Relaxed structures: AlAs

The amount of Bi in AlAs was varied, by putting it in place of one Al atom in cells of 48, 32 and 16 atoms. In each cell the atoms and the lattice relaxed.

Bi substituting for Al in AlAs (P63/mmc), 4.17% Bi, relaxed in r2SCAN:
{"group": "R-3", "cell": {"a": 13.085, "c": 17.983}, "sites": [["Al", "3b", 0, 0, 0.5], ["Al", "6c", 0, 0, 0.174], ["Al", "6c", 0, 0, 0.3354], ["Al", "9d", 0, 0.5, 0.5], ["Al", "9e", 0, 0.5, 0], ["Al", "18f", 0.002, 0.5012, 0.333], ["Al", "18f", 0.0046, 0.5047, 0.164], ["As", "18f", 0.0003, 0.1675, 0.252], ["As", "18f", 0.0007, 0.3353, 0.7484], ["As", "18f", 0.0013, 0.1663, 0.5831], ["As", "18f", 0.0024, 0.8259, 0.0917], ["Bi", "3a", 0, 0, 0]]}

Bi substituting for Al in AlAs (P63/mmc), 4.17% Bi, relaxed in PBEsol:
{"group": "R-3", "cell": {"a": 13.03, "c": 18.027}, "sites": [["Al", "3b", 0, 0, 0.5], ["Al", "6c", 0, 0, 0.1725], ["Al", "6c", 0, 0, 0.3344], ["Al", "9d", 0, 0.5, 0.5], ["Al", "9e", 0, 0.5, 0], ["Al", "18f", 0.0005, 0.5011, 0.3335], ["Al", "18f", 0.0057, 0.506, 0.1639], ["As", "18f", 0.0005, 0.3348, 0.7487], ["As", "18f", 0.0005, 0.1678, 0.2513], ["As", "18f", 0.0021, 0.1663, 0.5838], ["As", "18f", 0.003, 0.8257, 0.0914], ["Bi", "3a", 0, 0, 0]]}

Bi substituting for Al in AlAs (P63/mmc), 4.17% Bi, relaxed in HSE06:
{"group": "R-3", "cell": {"a": 13.05, "c": 17.981}, "sites": [["Al", "3b", 0, 0, 0.5], ["Al", "6c", 0, 0, 0.1733], ["Al", "6c", 0, 0, 0.335], ["Al", "9d", 0, 0.5, 0.5], ["Al", "9e", 0, 0.5, 0], ["Al", "18f", 0.0016, 0.5012, 0.3331], ["Al", "18f", 0.0051, 0.5054, 0.1639], ["As", "18f", 0.0003, 0.1675, 0.2519], ["As", "18f", 0.0005, 0.3351, 0.7483], ["As", "18f", 0.0015, 0.1663, 0.5832], ["As", "18f", 0.0027, 0.8262, 0.0918], ["Bi", "3a", 0, 0, 0]]}

Bi substituting for Al in AlAs (P63/mmc), 4.17% Bi, relaxed in HSEsol:
{"group": "R-3", "cell": {"a": 12.962, "c": 17.89}, "sites": [["Al", "3b", 0, 0, 0.5], ["Al", "6c", 0, 0, 0.173], ["Al", "6c", 0, 0, 0.3348], ["Al", "9d", 0, 0.5, 0.5], ["Al", "9e", 0, 0.5, 0], ["Al", "18f", 0.0013, 0.5011, 0.3333], ["Al", "18f", 0.0052, 0.5055, 0.1639], ["As", "18f", 0.0002, 0.1676, 0.2517], ["As", "18f", 0.0004, 0.3349, 0.7485], ["As", "18f", 0.0017, 0.1664, 0.5834], ["As", "18f", 0.0028, 0.8262, 0.0915], ["Bi", "3a", 0, 0, 0]]}

Bi substituting for Al in AlAs (P63/mmc), 6.25% Bi, relaxed in r2SCAN:
{"group": "C2/m", "cell": {"a": 12.076, "b": 15.133, "c": 8.895, "beta": 132.44}, "sites": [["Al", "2b", 0, 0.5, 0], ["Al", "4e", 0.25, 0.25, 0], ["Al", "4g", 0, 0.2518, 0], ["Al", "4h", 0, 0.1254, 0.5], ["Al", "4h", 0, 0.3691, 0.5], ["Al", "4i", 0.2397, 0.5, 0.999], ["Al", "8j", 0.2474, 0.3742, 0.4961], ["As", "4i", 0.1889, 0.5, 0.6506], ["As", "4i", 0.2094, 0, 0.6636], ["As", "8j", 0.0398, 0.3737, 0.8334], ["As", "8j", 0.0486, 0.1312, 0.8248], ["As", "8j", 0.2113, 0.2511, 0.6677], ["Bi", "2a", 0, 0, 0]]}

Bi substituting for Al in AlAs (P63/mmc), 6.25% Bi, relaxed in PBEsol:
{"group": "C2/m", "cell": {"a": 12.103, "b": 15.067, "c": 8.901, "beta": 132.73}, "sites": [["Al", "2b", 0, 0.5, 0], ["Al", "4e", 0.25, 0.25, 0], ["Al", "4g", 0, 0.2514, 0], ["Al", "4h", 0, 0.1248, 0.5], ["Al", "4h", 0, 0.3675, 0.5], ["Al", "4i", 0.2412, 0.5, 0.9992], ["Al", "8j", 0.248, 0.3746, 0.4979], ["As", "4i", 0.1873, 0.5, 0.6496], ["As", "4i", 0.2092, 0, 0.6637], ["As", "8j", 0.04, 0.3738, 0.8334], ["As", "8j", 0.0476, 0.1314, 0.8243], ["As", "8j", 0.2115, 0.2504, 0.6679], ["Bi", "2a", 0, 0, 0]]}

Bi substituting for Al in AlAs (P63/mmc), 6.25% Bi, relaxed in HSE06:
{"group": "C2/m", "cell": {"a": 12.079, "b": 15.089, "c": 8.879, "beta": 132.51}, "sites": [["Al", "2b", 0, 0.5, 0], ["Al", "4e", 0.25, 0.25, 0], ["Al", "4g", 0, 0.2518, 0], ["Al", "4h", 0, 0.1252, 0.5], ["Al", "4h", 0, 0.3686, 0.5], ["Al", "4i", 0.2405, 0.5, 0.999], ["Al", "8j", 0.2474, 0.3743, 0.4963], ["As", "4i", 0.1891, 0.5, 0.651], ["As", "4i", 0.2094, 0, 0.664], ["As", "8j", 0.0398, 0.3737, 0.8333], ["As", "8j", 0.0486, 0.131, 0.825], ["As", "8j", 0.2113, 0.251, 0.6677], ["Bi", "2a", 0, 0, 0]]}

Bi substituting for Al in AlAs (P63/mmc), 6.25% Bi, relaxed in HSEsol:
{"group": "C2/m", "cell": {"a": 12.02, "b": 14.985, "c": 8.83, "beta": 132.6}, "sites": [["Al", "2b", 0, 0.5, 0], ["Al", "4e", 0.25, 0.25, 0], ["Al", "4g", 0, 0.2518, 0], ["Al", "4h", 0, 0.1252, 0.5], ["Al", "4h", 0, 0.3684, 0.5], ["Al", "4i", 0.2408, 0.5, 0.999], ["Al", "8j", 0.2476, 0.3744, 0.4967], ["As", "4i", 0.1892, 0.5, 0.651], ["As", "4i", 0.2093, 0, 0.6641], ["As", "8j", 0.0399, 0.3738, 0.8333], ["As", "8j", 0.0481, 0.1309, 0.8249], ["As", "8j", 0.2112, 0.2508, 0.6678], ["Bi", "2a", 0, 0, 0]]}

Bi substituting for Al in AlAs (P63/mmc), 12.5% Bi, relaxed in r2SCAN:
{"group": "C2/m", "cell": {"a": 12.366, "b": 7.569, "c": 9.021, "beta": 132.72}, "sites": [["Al", "2b", 0, 0.5, 0], ["Al", "4f", 0.25, 0.25, 0.5], ["Al", "4h", 0, 0.244, 0.5], ["Al", "4i", 0.2472, 0, 0.9897], ["As", "4i", 0.1963, 0.5, 0.6459], ["As", "4i", 0.207, 0, 0.6668], ["As", "8j", 0.0469, 0.265, 0.826], ["Bi", "2a", 0, 0, 0]]}

Bi substituting for Al in AlAs (P63/mmc), 12.5% Bi, relaxed in PBEsol:
{"group": "C2/m", "cell": {"a": 12.413, "b": 7.53, "c": 9.002, "beta": 133.08}, "sites": [["Al", "2b", 0, 0.5, 0], ["Al", "4f", 0.25, 0.25, 0.5], ["Al", "4h", 0, 0.2403, 0.5], ["Al", "4i", 0.2445, 0, 0.9897], ["As", "4i", 0.1942, 0.5, 0.6458], ["As", "4i", 0.2084, 0, 0.6679], ["As", "8j", 0.0464, 0.2664, 0.8255], ["Bi", "2a", 0, 0, 0]]}

Bi substituting for Al in AlAs (P63/mmc), 12.5% Bi, relaxed in HSE06:
{"group": "C2/m", "cell": {"a": 12.374, "b": 7.541, "c": 8.995, "beta": 132.75}, "sites": [["Al", "2b", 0, 0.5, 0], ["Al", "4f", 0.25, 0.25, 0.5], ["Al", "4h", 0, 0.2423, 0.5], ["Al", "4i", 0.2459, 0, 0.9899], ["As", "4i", 0.1966, 0.5, 0.6459], ["As", "4i", 0.207, 0, 0.6677], ["As", "8j", 0.0468, 0.2658, 0.8262], ["Bi", "2a", 0, 0, 0]]}

Bi substituting for Al in AlAs (P63/mmc), 12.5% Bi, relaxed in HSEsol:
{"group": "C2/m", "cell": {"a": 12.313, "b": 7.492, "c": 8.947, "beta": 132.9}, "sites": [["Al", "2b", 0, 0.5, 0], ["Al", "4f", 0.25, 0.25, 0.5], ["Al", "4h", 0, 0.2422, 0.5], ["Al", "4i", 0.2459, 0, 0.9905], ["As", "4i", 0.1963, 0.5, 0.6463], ["As", "4i", 0.2074, 0, 0.6679], ["As", "8j", 0.0463, 0.2654, 0.8259], ["Bi", "2a", 0, 0, 0]]}
